Relaxed structures: Mo2W2PdPt7

Biaxial strain was applied to Mo2W2PdPt7 in the (001) plane. Positive strain is tensile. Indices refer to the conventional cell of the ordered crystal (Pmm2). The atoms and the rest of the lattice relaxed, so that the only stress is the imposed one.

Mo2W2PdPt7 (Pmm2), -1.5% biaxial strain in the (001) plane, relaxed in r2SCAN (VASP):
{"group": "Pmm2", "cell": {"a": 2.723, "b": 3.903, "c": 16.78}, "sites": [["Mo", "1a", 0, 0, 0.9995], ["Mo", "1d", 0.5, 0.5, 0.75], ["Pd", "1a", 0, 0, 0.8326], ["Pt", "1a", 0, 0, 0.1683], ["Pt", "1a", 0, 0, 0.3313], ["Pt", "1a", 0, 0, 0.6704], ["Pt", "1d", 0.5, 0.5, 0.0808], ["Pt", "1d", 0.5, 0.5, 0.4187], ["Pt", "1d", 0.5, 0.5, 0.5817], ["Pt", "1d", 0.5, 0.5, 0.917], ["W", "1a", 0, 0, 0.5004], ["W", "1d", 0.5, 0.5, 0.2495]]}

Mo2W2PdPt7 (Pmm2), -1.5% biaxial strain in the (001) plane, relaxed in PBEsol (VASP):
{"group": "Pmm2", "cell": {"a": 2.707, "b": 3.88, "c": 16.668}, "sites": [["Mo", "1a", 0, 0, 0.9993], ["Mo", "1d", 0.5, 0.5, 0.7503], ["Pd", "1a", 0, 0, 0.8326], ["Pt", "1a", 0, 0, 0.168], ["Pt", "1a", 0, 0, 0.3313], ["Pt", "1a", 0, 0, 0.6704], ["Pt", "1d", 0.5, 0.5, 0.0807], ["Pt", "1d", 0.5, 0.5, 0.4187], ["Pt", "1d", 0.5, 0.5, 0.582], ["Pt", "1d", 0.5, 0.5, 0.9169], ["W", "1a", 0, 0, 0.5005], ["W", "1d", 0.5, 0.5, 0.2494]]}

Mo2W2PdPt7 (Pmm2), -0.75% biaxial strain in the (001) plane, relaxed in r2SCAN (VASP):
{"group": "Pmm2", "cell": {"a": 2.744, "b": 3.932, "c": 16.683}, "sites": [["Mo", "1a", 0, 0, 0.9995], ["Mo", "1d", 0.5, 0.5, 0.75], ["Pd", "1a", 0, 0, 0.8327], ["Pt", "1a", 0, 0, 0.1682], ["Pt", "1a", 0, 0, 0.3315], ["Pt", "1a", 0, 0, 0.6702], ["Pt", "1d", 0.5, 0.5, 0.081], ["Pt", "1d", 0.5, 0.5, 0.4185], ["Pt", "1d", 0.5, 0.5, 0.5817], ["Pt", "1d", 0.5, 0.5, 0.9169], ["W", "1a", 0, 0, 0.5004], ["W", "1d", 0.5, 0.5, 0.2495]]}

Mo2W2PdPt7 (Pmm2), -0.75% biaxial strain in the (001) plane, relaxed in PBEsol (VASP):
{"group": "Pmm2", "cell": {"a": 2.727, "b": 3.909, "c": 16.576}, "sites": [["Mo", "1a", 0, 0, 0.9993], ["Mo", "1d", 0.5, 0.5, 0.7502], ["Pd", "1a", 0, 0, 0.8327], ["Pt", "1a", 0, 0, 0.1679], ["Pt", "1a", 0, 0, 0.3315], ["Pt", "1a", 0, 0, 0.6702], ["Pt", "1d", 0.5, 0.5, 0.0809], ["Pt", "1d", 0.5, 0.5, 0.4185], ["Pt", "1d", 0.5, 0.5, 0.5821], ["Pt", "1d", 0.5, 0.5, 0.9168], ["W", "1a", 0, 0, 0.5005], ["W", "1d", 0.5, 0.5, 0.2494]]}

Mo2W2PdPt7 (Pmm2), +0.75% biaxial strain in the (001) plane, relaxed in r2SCAN (VASP):
{"group": "Pmm2", "cell": {"a": 2.786, "b": 3.992, "c": 16.509}, "sites": [["Mo", "1a", 0, 0, 0.9995], ["Mo", "1d", 0.5, 0.5, 0.7498], ["Pd", "1a", 0, 0, 0.8331], ["Pt", "1a", 0, 0, 0.1679], ["Pt", "1a", 0, 0, 0.3319], ["Pt", "1a", 0, 0, 0.6698], ["Pt", "1d", 0.5, 0.5, 0.0814], ["Pt", "1d", 0.5, 0.5, 0.4181], ["Pt", "1d", 0.5, 0.5, 0.582], ["Pt", "1d", 0.5, 0.5, 0.9165], ["W", "1a", 0, 0, 0.5005], ["W", "1d", 0.5, 0.5, 0.2495]]}

Mo2W2PdPt7 (Pmm2), +0.75% biaxial strain in the (001) plane, relaxed in PBEsol (VASP):
{"group": "Pmm2", "cell": {"a": 2.769, "b": 3.968, "c": 16.411}, "sites": [["Mo", "1a", 0, 0, 0.9993], ["Mo", "1d", 0.5, 0.5, 0.75], ["Pd", "1a", 0, 0, 0.833], ["Pt", "1a", 0, 0, 0.1677], ["Pt", "1a", 0, 0, 0.3318], ["Pt", "1a", 0, 0, 0.6699], ["Pt", "1d", 0.5, 0.5, 0.0813], ["Pt", "1d", 0.5, 0.5, 0.4181], ["Pt", "1d", 0.5, 0.5, 0.5822], ["Pt", "1d", 0.5, 0.5, 0.9165], ["W", "1a", 0, 0, 0.5006], ["W", "1d", 0.5, 0.5, 0.2494]]}

Mo2W2PdPt7 (Pmm2), +1.5% biaxial strain in the (001) plane, relaxed in r2SCAN (VASP):
{"group": "Pmm2", "cell": {"a": 2.806, "b": 4.022, "c": 16.431}, "sites": [["Mo", "1a", 0, 0, 0.9996], ["Mo", "1d", 0.5, 0.5, 0.7497], ["Pd", "1a", 0, 0, 0.8333], ["Pt", "1a", 0, 0, 0.1678], ["Pt", "1a", 0, 0, 0.3321], ["Pt", "1a", 0, 0, 0.6696], ["Pt", "1d", 0.5, 0.5, 0.0816], ["Pt", "1d", 0.5, 0.5, 0.4178], ["Pt", "1d", 0.5, 0.5, 0.5821], ["Pt", "1d", 0.5, 0.5, 0.9163], ["W", "1a", 0, 0, 0.5005], ["W", "1d", 0.5, 0.5, 0.2495]]}

Mo2W2PdPt7 (Pmm2), +1.5% biaxial strain in the (001) plane, relaxed in PBEsol (VASP):
{"group": "Pmm2", "cell": {"a": 2.789, "b": 3.998, "c": 16.337}, "sites": [["Mo", "1a", 0, 0, 0.9994], ["Mo", "1d", 0.5, 0.5, 0.75], ["Pd", "1a", 0, 0, 0.8332], ["Pt", "1a", 0, 0, 0.1676], ["Pt", "1a", 0, 0, 0.332], ["Pt", "1a", 0, 0, 0.6697], ["Pt", "1d", 0.5, 0.5, 0.0815], ["Pt", "1d", 0.5, 0.5, 0.4179], ["Pt", "1d", 0.5, 0.5, 0.5823], ["Pt", "1d", 0.5, 0.5, 0.9164], ["W", "1a", 0, 0, 0.5006], ["W", "1d", 0.5, 0.5, 0.2494]]}

Mo2W2PdPt7 (Pmm2), +1.5% biaxial strain in the (001) plane, other dimensions held, relaxed in r2SCAN (VASP):
{"group": "Pmm2", "cell": {"a": 2.806, "b": 4.022, "c": 16.593}, "sites": [["Mo", "1a", 0, 0, 0.9997], ["Mo", "1d", 0.5, 0.5, 0.7496], ["Pd", "1a", 0, 0, 0.8331], ["Pt", "1a", 0, 0, 0.1681], ["Pt", "1a", 0, 0, 0.3319], ["Pt", "1a", 0, 0, 0.6698], ["Pt", "1d", 0.5, 0.5, 0.0815], ["Pt", "1d", 0.5, 0.5, 0.418], ["Pt", "1d", 0.5, 0.5, 0.5818], ["Pt", "1d", 0.5, 0.5, 0.9167], ["W", "1a", 0, 0, 0.5004], ["W", "1d", 0.5, 0.5, 0.2495]]}

Mo2W2PdPt7 (Pmm2), +1.5% biaxial strain in the (001) plane, other dimensions held, relaxed in PBEsol (VASP):
{"group": "Pmm2", "cell": {"a": 2.789, "b": 3.998, "c": 16.491}, "sites": [["Mo", "1a", 0, 0, 0.9995], ["Mo", "1d", 0.5, 0.5, 0.7498], ["Pd", "1a", 0, 0, 0.833], ["Pt", "1a", 0, 0, 0.1679], ["Pt", "1a", 0, 0, 0.3318], ["Pt", "1a", 0, 0, 0.6698], ["Pt", "1d", 0.5, 0.5, 0.0814], ["Pt", "1d", 0.5, 0.5, 0.4181], ["Pt", "1d", 0.5, 0.5, 0.582], ["Pt", "1d", 0.5, 0.5, 0.9166], ["W", "1a", 0, 0, 0.5005], ["W", "1d", 0.5, 0.5, 0.2494]]}
